Relaxed structures: TaNb3CN3

In TaNb3CN3, a fraction x of the Nb atoms was replaced by W. Every composition used one cell of 16 atoms with 6 of these sites, and the atoms and the lattice relaxed.

TaNbW2CN3 (P4mm), relaxed in LDA (VASP):
{"group": "P4mm", "cell": {"a": 3.008, "c": 9.05}, "sites": [["C", "1b", 0.5, 0.5, 0.5177], ["N", "1a", 0, 0, 0.2341], ["N", "1a", 0, 0, 0.7326], ["N", "1b", 0.5, 0.5, 0.0284], ["Nb", "1b", 0.5, 0.5, 0.7605], ["Ta", "1b", 0.5, 0.5, 0.2683], ["W", "1a", 0, 0, 0.4841], ["W", "1a", 0, 0, 0.9744]]}

TaW3CN3 (P4mm), relaxed in LDA (VASP):
{"group": "P4mm", "cell": {"a": 2.941, "c": 9.405}, "sites": [["C", "1b", 0.5, 0.5, 0.5387], ["N", "1a", 0, 0, 0.211], ["N", "1a", 0, 0, 0.719], ["N", "1b", 0.5, 0.5, 0.0337], ["Ta", "1b", 0.5, 0.5, 0.2672], ["W", "1a", 0, 0, 0.4832], ["W", "1a", 0, 0, 0.9778], ["W", "1b", 0.5, 0.5, 0.7693]]}
